Relaxed structures: Mo

One point defect at a time was put into pure Mo: Mo vacancy; H interstitial. The perfect cell has 32 atoms. Its lattice was held, and the atoms relaxed.

A neutral Mo vacancy in Mo (Im-3m), 32-atom cell, relaxed in PBE:
{"group": "Fm-3m", "cell": {"a": 12.64}, "sites": [["Mo", "4b", 0, 0, 0.5], ["Mo", "8c", 0.25, 0.25, 0.25], ["Mo", "24d", 0, 0.25, 0.25], ["Mo", "24e", 0, 0, 0.2476], ["Mo", "32f", 0.1245, 0.1245, 0.1245], ["Mo", "32f", 0.1246, 0.1246, 0.3754]]}

A neutral H interstitial in Mo (Im-3m), 32-atom cell, relaxed in PBE:
{"group": "I-42m", "cell": {"a": 8.938, "c": 12.64}, "sites": [["H", "2b", 0, 0, 0.5], ["Mo", "8i", 0.1246, 0.1246, 0.937], ["Mo", "8i", 0.125, 0.125, 0.1868], ["Mo", "8i", 0.1256, 0.1256, 0.688], ["Mo", "8i", 0.1302, 0.1302, 0.4345], ["Mo", "16j", 0.1238, 0.3748, 0.812], ["Mo", "16j", 0.1246, 0.3749, 0.0628]]}
